C6H28N6S6Si2 (P-1)

C6H28N6S6Si2 was derived from C6H28N6S6Sn2 (P-1) by replacing Sn by Si.

Method
We optimised the atoms and lattice with plane-wave PBEsol in our DFT code, keeping the symmetry. We then ran the hybrid HSE06 (VASP) on the result.

Computing times, on virtual CPUs of a shared AMD EPYC server
Method | k-points | One run
PBEsol (our DFT code) | 3×2×2 | 85 s on 2 CPUs
mBEEF (VASP) | 3×2×2 | not given
r2SCAN (our DFT code) | 3×2×2 | 58 s on 2 CPUs
HSE06 (VASP) | 2×1×1 | not given
DD-r2SCANH (VASP) | 2×1×1 | not given
One run is the wall time to compute the 96-atom cell from scratch, at fixed geometry with those k-points, plus any analysis of its bands, orbitals and charges, which differs between methods. One run of DD-r2SCANH (VASP) leaves out the run for its permittivity.

The formation energy's elemental references include diamond-cubic C and the S8 molecule.

Structure
The crystal is triclinic (P-1). Its primitive cell in POSCAR format:
C6H28N6S6Si2
1.0
8.5959 0.0317 0.0184
0.2258 10.4145 0.101
3.5363 3.158 10.9631
H C N S Si
56 12 12 12 4
Direct
0.3699 0.0846 0.1838
0.6301 0.9154 0.8162
0.54 0.1849 0.1461
0.46 0.8151 0.8539
0.395 0.1752 0.2846
0.605 0.8248 0.7154
0.6405 0.0573 0.3054
0.3595 0.9427 0.6946
0.5939 0.9529 0.2217
0.4061 0.0471 0.7783
0.5013 0.8519 0.4493
0.4987 0.1481 0.5507
0.3701 0.9855 0.4644
0.6299 0.0145 0.5356
0.2268 0.7914 0.4606
0.7732 0.2086 0.5394
0.3495 0.8011 0.3203
0.6505 0.1989 0.6797
0.1459 0.9428 0.346
0.8541 0.0572 0.654
0.9388 0.9087 0.4128
0.0612 0.0913 0.5872
0.0074 0.0738 0.3446
0.9926 0.9262 0.6554
0.8744 0.9734 0.2281
0.1256 0.0266 0.7719
0.0388 0.8653 0.213
0.9612 0.1347 0.787
0.0648 0.0728 0.0331
0.9352 0.9272 0.9669
0.0789 0.1724 0.1286
0.9211 0.8276 0.8714
0.3438 0.1295 0.0109
0.6562 0.8705 0.9891
0.3045 0.9647 0.0716
0.6955 0.0353 0.9284
0.7525 0.3921 0.0633
0.2475 0.6079 0.9367
0.6912 0.52 0.1321
0.3088 0.48 0.8679
0.8177 0.4009 0.1842
0.1823 0.5991 0.8158
0.9741 0.6062 0.0705
0.0259 0.3938 0.9295
0.8979 0.609 0.9449
0.1021 0.391 0.0551
0.2546 0.3819 0.5617
0.7454 0.6181 0.4383
0.1878 0.5077 0.6305
0.8122 0.4923 0.3695
0.3219 0.3968 0.681
0.6781 0.6032 0.319
0.4552 0.6132 0.5617
0.5448 0.3868 0.4383
0.3918 0.5943 0.4358
0.6082 0.4057 0.5642
0.5404 0.0124 0.2857
0.4596 0.9876 0.7143
0.4265 0.9236 0.4032
0.5735 0.0764 0.5968
0.0044 0.9656 0.2221
0.9956 0.0344 0.7779
0.1057 0.0737 0.1124
0.8943 0.9263 0.8876
0.9332 0.5438 0.0223
0.0668 0.4562 0.9777
0.4273 0.5407 0.5173
0.5727 0.4593 0.4827
0.4552 0.1208 0.2243
0.5448 0.8792 0.7757
0.2971 0.8574 0.3793
0.7029 0.1426 0.6207
0.0255 0.9761 0.3378
0.9745 0.0239 0.6622
0.2806 0.0562 0.09
0.7194 0.9438 0.91
0.7876 0.4585 0.1062
0.2124 0.5415 0.8938
0.2872 0.4503 0.6036
0.7128 0.5497 0.3964
0.5574 0.6923 0.1778
0.4426 0.3077 0.8222
0.2584 0.7591 0.0274
0.7416 0.2409 0.9726
0.3407 0.423 0.1471
0.6593 0.577 0.8529
0.1416 0.5789 0.3404
0.8584 0.4211 0.6596
0.2482 0.2431 0.455
0.7518 0.7569 0.545
0.9282 0.2997 0.3274
0.0718 0.7003 0.6726
0.3368 0.6263 0.1635
0.6632 0.3737 0.8365
0.154 0.3749 0.3264
0.846 0.6251 0.6736

Properties
Property | PBEsol | HSE06
Band gap (eV) | 3.25 | 4.45
Formation energy (eV/atom) | −0.371 | n/a
Volume per atom (Å³) | 10.19 | n/a
Mean static permittivity | 5.8 | n/a

In PBEsol the valence edge is mainly S p; the conduction edge is mainly S p and Si s. The machine-learned potential MACE-MPA-0 disagrees on the volume per atom, giving 11.30 Å³. The hybrid DD-r2SCANH in the program VASP disagrees on the band gap, giving 5.78 eV.

Stability
At 0 K, PBEsol finds no imaginary vibration at the zone centre.